Relaxed structures: CoPtNiAl3

In CoPtNiAl3, every Ni atom was replaced by Cu, Ag or Ir. Each began in the structure of CoPtNiAl3, and the atoms and the lattice relaxed within its symmetry.

CoPtIrAl3 (P4mm), relaxed in PBE (CP2K):
{"group": "P4mm", "cell": {"a": 2.889, "c": 9.62}, "sites": [["Al", "1b", 0.5, 0.5, 0.1898], ["Al", "1b", 0.5, 0.5, 0.4879], ["Al", "1b", 0.5, 0.5, 0.8222], ["Co", "1a", 0, 0, 0.3372], ["Ir", "1a", 0, 0, 0.6549], ["Pt", "1a", 0, 0, 0.0079]]}

CoPtAgAl3 (P4mm), held on the lattice of CoPtNiAl3, spin-polarized, relaxed in PBEsol (our DFT code):
{"group": "P4mm", "cell": {"a": 2.836, "c": 9.272}, "sites": [["Ag", "1a", 0, 0, 0.6545], ["Al", "1b", 0.5, 0.5, 0.188], ["Al", "1b", 0.5, 0.5, 0.4696], ["Al", "1b", 0.5, 0.5, 0.8422], ["Co", "1a", 0, 0, 0.3318], ["Pt", "1a", 0, 0, 0.0139]]}
